Relaxed structures: MgGeP2

In MgGeP2, one Ge atom in 10 was replaced by Si, Ga or In. All runs used one cell of 40 atoms, in which the atoms and the lattice relaxed.

MgGeP2 (I-42d), relaxed in r2SCAN+SOC:
{"group": "I-42d", "cell": {"a": 5.765, "c": 10.616}, "sites": [["Ge", "4b", 0, 0, 0.5], ["Mg", "4a", 0, 0, 0], ["P", "8d", 0.2195, 0.75, 0.625]]}

Si substituting for Ge in MgGeP2 (I-42d), 1 in 10, relaxed in r2SCAN:
{"group": "I-4", "cell": {"a": 12.882, "c": 10.573}, "sites": [["Ge", "2d", 0, 0.5, 0.75], ["Ge", "8g", 0.0993, 0.7005, 0.0003], ["Ge", "8g", 0.1004, 0.1989, 0.2519], ["Mg", "2a", 0, 0, 0], ["Mg", "2c", 0, 0.5, 0.25], ["Mg", "8g", 0.0999, 0.1989, 0.7462], ["Mg", "8g", 0.1007, 0.7002, 0.4992], ["P", "8g", 0.0356, 0.8594, 0.3803], ["P", "8g", 0.0442, 0.3368, 0.1267], ["P", "8g", 0.0559, 0.3626, 0.6237], ["P", "8g", 0.0612, 0.8439, 0.8739], ["P", "8g", 0.2392, 0.2569, 0.3744], ["Si", "2b", 0, 0, 0.5]]}

Si substituting for Ge in MgGeP2 (I-42d), 1 in 10, relaxed in PBEsol:
{"group": "I-4", "cell": {"a": 12.889, "c": 10.502}, "sites": [["Ge", "2d", 0, 0.5, 0.75], ["Ge", "8g", 0.0991, 0.2993, 0.4996], ["Ge", "8g", 0.1006, 0.8012, 0.2479], ["Mg", "2b", 0, 0, 0.5], ["Mg", "2c", 0, 0.5, 0.25], ["Mg", "8g", 0.0999, 0.8013, 0.7547], ["Mg", "8g", 0.1008, 0.2999, 0.0009], ["P", "8g", 0.0354, 0.1408, 0.1193], ["P", "8g", 0.0443, 0.6632, 0.373], ["P", "8g", 0.0558, 0.6375, 0.8766], ["P", "8g", 0.0608, 0.156, 0.6263], ["P", "8g", 0.2397, 0.7431, 0.1257], ["Si", "2a", 0, 0, 0]]}

Si substituting for Ge in MgGeP2 (I-42d), 1 in 10, relaxed in r2SCAN+SOC:
{"group": "I-4", "cell": {"a": 12.881, "c": 10.572}, "sites": [["Ge", "2d", 0, 0.5, 0.75], ["Ge", "8g", 0.0993, 0.7005, 0.0003], ["Ge", "8g", 0.1004, 0.1988, 0.2519], ["Mg", "2a", 0, 0, 0], ["Mg", "2c", 0, 0.5, 0.25], ["Mg", "8g", 0.1, 0.199, 0.7463], ["Mg", "8g", 0.1007, 0.7003, 0.4992], ["P", "8g", 0.0357, 0.8595, 0.3802], ["P", "8g", 0.0442, 0.3368, 0.1267], ["P", "8g", 0.0559, 0.3626, 0.6237], ["P", "8g", 0.0612, 0.8439, 0.874], ["P", "8g", 0.2392, 0.2568, 0.3744], ["Si", "2b", 0, 0, 0.5]]}

Ga substituting for Ge in MgGeP2 (I-42d), 1 in 10, relaxed in r2SCAN:
{"group": "I-4", "cell": {"a": 12.896, "c": 10.622}, "sites": [["Ga", "2b", 0, 0, 0.5], ["Ge", "2d", 0, 0.5, 0.75], ["Ge", "8g", 0.0979, 0.2016, 0.2493], ["Ge", "8g", 0.1004, 0.6998, 0.9995], ["Mg", "2a", 0, 0, 0], ["Mg", "2c", 0, 0.5, 0.25], ["Mg", "8g", 0.0991, 0.7015, 0.4997], ["Mg", "8g", 0.1009, 0.1983, 0.7512], ["P", "8g", 0.0379, 0.8548, 0.3734], ["P", "8g", 0.0443, 0.3394, 0.1222], ["P", "8g", 0.0565, 0.3612, 0.6266], ["P", "8g", 0.0631, 0.8442, 0.8749], ["P", "8g", 0.2365, 0.2555, 0.3753]]}

Ga substituting for Ge in MgGeP2 (I-42d), 1 in 10, relaxed in PBEsol:
{"group": "I-4", "cell": {"a": 12.906, "c": 10.543}, "sites": [["Ga", "2b", 0, 0, 0.5], ["Ge", "2d", 0, 0.5, 0.75], ["Ge", "8g", 0.0977, 0.2016, 0.2493], ["Ge", "8g", 0.1005, 0.6998, 0.9995], ["Mg", "2a", 0, 0, 0], ["Mg", "2c", 0, 0.5, 0.25], ["Mg", "8g", 0.099, 0.7016, 0.4999], ["Mg", "8g", 0.101, 0.1982, 0.7515], ["P", "8g", 0.038, 0.855, 0.3738], ["P", "8g", 0.0444, 0.3395, 0.1219], ["P", "8g", 0.0565, 0.361, 0.6268], ["P", "8g", 0.0631, 0.8443, 0.8748], ["P", "8g", 0.2366, 0.2554, 0.3752]]}

Ga substituting for Ge in MgGeP2 (I-42d), 1 in 10, relaxed in r2SCAN+SOC:
{"group": "I-4", "cell": {"a": 12.897, "c": 10.62}, "sites": [["Ga", "2b", 0, 0, 0.5], ["Ge", "2d", 0, 0.5, 0.75], ["Ge", "8g", 0.0979, 0.2016, 0.2493], ["Ge", "8g", 0.1005, 0.6998, 0.9995], ["Mg", "2a", 0, 0, 0], ["Mg", "2c", 0, 0.5, 0.25], ["Mg", "8g", 0.0991, 0.7015, 0.4997], ["Mg", "8g", 0.1009, 0.1983, 0.7512], ["P", "8g", 0.0379, 0.8548, 0.3734], ["P", "8g", 0.0443, 0.3394, 0.1222], ["P", "8g", 0.0565, 0.3612, 0.6266], ["P", "8g", 0.0632, 0.8442, 0.8749], ["P", "8g", 0.2365, 0.2555, 0.3753]]}

In substituting for Ge in MgGeP2 (I-42d), 1 in 10, relaxed in r2SCAN:
{"group": "I-4", "cell": {"a": 12.917, "c": 10.717}, "sites": [["Ge", "2d", 0, 0.5, 0.75], ["Ge", "8g", 0.0976, 0.2048, 0.2446], ["Ge", "8g", 0.1017, 0.6989, 0.9988], ["In", "2b", 0, 0, 0.5], ["Mg", "2a", 0, 0, 0], ["Mg", "2c", 0, 0.5, 0.25], ["Mg", "8g", 0.0975, 0.7012, 0.5023], ["Mg", "8g", 0.1012, 0.2003, 0.7586], ["P", "8g", 0.0419, 0.8466, 0.3626], ["P", "8g", 0.0441, 0.342, 0.1177], ["P", "8g", 0.0572, 0.3604, 0.6294], ["P", "8g", 0.0651, 0.8444, 0.8767], ["P", "8g", 0.2335, 0.2541, 0.3766]]}

In substituting for Ge in MgGeP2 (I-42d), 1 in 10, relaxed in PBEsol:
{"group": "I-4", "cell": {"a": 12.918, "c": 10.646}, "sites": [["Ge", "2d", 0, 0.5, 0.75], ["Ge", "8g", 0.0972, 0.205, 0.2442], ["Ge", "8g", 0.1019, 0.6987, 0.9987], ["In", "2b", 0, 0, 0.5], ["Mg", "2a", 0, 0, 0], ["Mg", "2c", 0, 0.5, 0.25], ["Mg", "8g", 0.0971, 0.7017, 0.5028], ["Mg", "8g", 0.1012, 0.2005, 0.7601], ["P", "8g", 0.0425, 0.8472, 0.3624], ["P", "8g", 0.0443, 0.3424, 0.117], ["P", "8g", 0.0573, 0.3601, 0.63], ["P", "8g", 0.0653, 0.8445, 0.877], ["P", "8g", 0.2331, 0.2539, 0.3766]]}

In substituting for Ge in MgGeP2 (I-42d), 1 in 10, relaxed in r2SCAN+SOC:
{"group": "I-4", "cell": {"a": 12.917, "c": 10.716}, "sites": [["Ge", "2d", 0, 0.5, 0.75], ["Ge", "8g", 0.0976, 0.2049, 0.2446], ["Ge", "8g", 0.1017, 0.6989, 0.9988], ["In", "2b", 0, 0, 0.5], ["Mg", "2a", 0, 0, 0], ["Mg", "2c", 0, 0.5, 0.25], ["Mg", "8g", 0.0975, 0.7012, 0.5023], ["Mg", "8g", 0.1012, 0.2003, 0.7584], ["P", "8g", 0.0418, 0.8466, 0.3628], ["P", "8g", 0.044, 0.342, 0.1178], ["P", "8g", 0.0572, 0.3605, 0.6293], ["P", "8g", 0.0651, 0.8444, 0.8766], ["P", "8g", 0.2336, 0.2542, 0.3765]]}
